Relaxed structures: YPtAu2

One point defect at a time was put into YPtAu2: Pt vacancy; Pt-on-Au antisite (site 1 of 2); Au vacancy (site 2 of 2). The perfect cell has 36 atoms. Its lattice was held, and the atoms relaxed.

YPtAu2 (I-4m2), relaxed in r2SCAN:
{"group": "I-4m2", "cell": {"a": 4.153, "c": 8.668}, "sites": [["Au", "2b", 0, 0, 0.5], ["Au", "2c", 0, 0.5, 0.25], ["Pt", "2d", 0, 0.5, 0.75], ["Y", "2a", 0, 0, 0]]}

YPtAu2 (I-4m2), relaxed in PBEsol:
{"group": "I-4m2", "cell": {"a": 4.11, "c": 8.596}, "sites": [["Au", "2b", 0, 0, 0.5], ["Au", "2c", 0, 0.5, 0.25], ["Pt", "2d", 0, 0.5, 0.75], ["Y", "2a", 0, 0, 0]]}

A neutral Pt vacancy in YPtAu2 (I-4m2), 36-atom cell, relaxed in r2SCAN:
{"group": "I-4m2", "cell": {"a": 12.46, "c": 8.668}, "sites": [["Au", "2a", 0, 0, 0], ["Au", "2c", 0, 0.5, 0.25], ["Au", "8g", 0.17, 0.83, 0.5], ["Au", "8h", 0.1668, 0.3332, 0.75], ["Au", "8i", 0, 0.1659, 0.2572], ["Au", "8i", 0, 0.3322, 0.9977], ["Pt", "8g", 0.1621, 0.1621, 0], ["Pt", "8i", 0, 0.3319, 0.4994], ["Y", "2d", 0, 0.5, 0.75], ["Y", "8h", 0.1666, 0.3334, 0.25], ["Y", "8i", 0, 0.1651, 0.744]]}

A neutral Pt vacancy in YPtAu2 (I-4m2), 36-atom cell, relaxed in PBEsol:
{"group": "I-4m2", "cell": {"a": 12.331, "c": 8.596}, "sites": [["Au", "2a", 0, 0, 0], ["Au", "2c", 0, 0.5, 0.25], ["Au", "8g", 0.1701, 0.1701, 0.5], ["Au", "8h", 0.1668, 0.3332, 0.75], ["Au", "8i", 0, 0.1667, 0.2557], ["Au", "8i", 0, 0.3323, 0.9974], ["Pt", "8g", 0.1623, 0.1623, 0], ["Pt", "8i", 0, 0.3319, 0.4997], ["Y", "2d", 0, 0.5, 0.75], ["Y", "8h", 0.1665, 0.3335, 0.25], ["Y", "8i", 0, 0.1646, 0.7434]]}

A neutral Pt-on-Au antisite (site 1 of 2) in YPtAu2 (I-4m2), 36-atom cell, relaxed in r2SCAN:
{"group": "I-4m2", "cell": {"a": 12.46, "c": 8.668}, "sites": [["Au", "2c", 0, 0.5, 0.25], ["Au", "8g", 0.1678, 0.1678, 0], ["Au", "8h", 0.1671, 0.3329, 0.75], ["Au", "8i", 0, 0.1655, 0.2496], ["Au", "8i", 0, 0.3337, 0.4999], ["Pt", "2b", 0, 0, 0.5], ["Pt", "2d", 0, 0.5, 0.75], ["Pt", "8h", 0.1667, 0.3333, 0.25], ["Pt", "8i", 0, 0.1659, 0.7512], ["Y", "2a", 0, 0, 0], ["Y", "8g", 0.1632, 0.1632, 0.5], ["Y", "8i", 0, 0.3331, 0.0001]]}

A neutral Pt-on-Au antisite (site 1 of 2) in YPtAu2 (I-4m2), 36-atom cell, relaxed in PBEsol:
{"group": "I-4m2", "cell": {"a": 12.331, "c": 8.596}, "sites": [["Au", "2c", 0, 0.5, 0.25], ["Au", "8g", 0.1677, 0.1677, 0], ["Au", "8h", 0.167, 0.333, 0.75], ["Au", "8i", 0, 0.1657, 0.2497], ["Au", "8i", 0, 0.3337, 0.5], ["Pt", "2b", 0, 0, 0.5], ["Pt", "2d", 0, 0.5, 0.75], ["Pt", "8h", 0.1667, 0.3333, 0.25], ["Pt", "8i", 0, 0.166, 0.751], ["Y", "2a", 0, 0, 0], ["Y", "8g", 0.1635, 0.1635, 0.5], ["Y", "8i", 0, 0.3331, 0.0001]]}

A neutral Au vacancy (site 2 of 2) in YPtAu2 (I-4m2), 36-atom cell, relaxed in r2SCAN:
{"group": "I-4m2", "cell": {"a": 12.46, "c": 8.668}, "sites": [["Au", "2d", 0, 0.5, 0.75], ["Au", "8g", 0.1608, 0.1608, 0], ["Au", "8h", 0.1667, 0.3333, 0.25], ["Au", "8i", 0, 0.1662, 0.7351], ["Au", "8i", 0, 0.3354, 0.5003], ["Pt", "2a", 0, 0, 0], ["Pt", "8g", 0.1735, 0.1735, 0.5], ["Pt", "8i", 0, 0.3305, 0.0035], ["Y", "2c", 0, 0.5, 0.25], ["Y", "8h", 0.1668, 0.3332, 0.75], ["Y", "8i", 0, 0.1623, 0.2651]]}

A neutral Au vacancy (site 2 of 2) in YPtAu2 (I-4m2), 36-atom cell, relaxed in PBEsol:
{"group": "I-4m2", "cell": {"a": 12.331, "c": 8.596}, "sites": [["Au", "2d", 0, 0.5, 0.75], ["Au", "8g", 0.1614, 0.1614, 0], ["Au", "8h", 0.1667, 0.3333, 0.25], ["Au", "8i", 0, 0.1668, 0.7381], ["Au", "8i", 0, 0.3348, 0.5002], ["Pt", "2a", 0, 0, 0], ["Pt", "8g", 0.1731, 0.1731, 0.5], ["Pt", "8i", 0, 0.331, 0.0034], ["Y", "2c", 0, 0.5, 0.25], ["Y", "8h", 0.1667, 0.3333, 0.75], ["Y", "8i", 0, 0.162, 0.2644]]}
